Relaxed structures: Hg2AsCl

In Hg2AsCl, every As atom was replaced by P or Bi. Each began in the structure of Hg2AsCl, and the atoms and the lattice relaxed within its symmetry.

Hg2PCl (R3m), unstable to distortion according to a learned potential, relaxed in PBE (Quantum ESPRESSO):
{"group": "R3m", "cell": {"a": 4.368, "c": 21.869}, "sites": [["Cl", "3a", 0, 0, 0.3762], ["Hg", "3a", 0, 0, 0.5249], ["Hg", "3a", 0, 0, 0.9805], ["P", "3a", 0, 0, 0.8684]]}
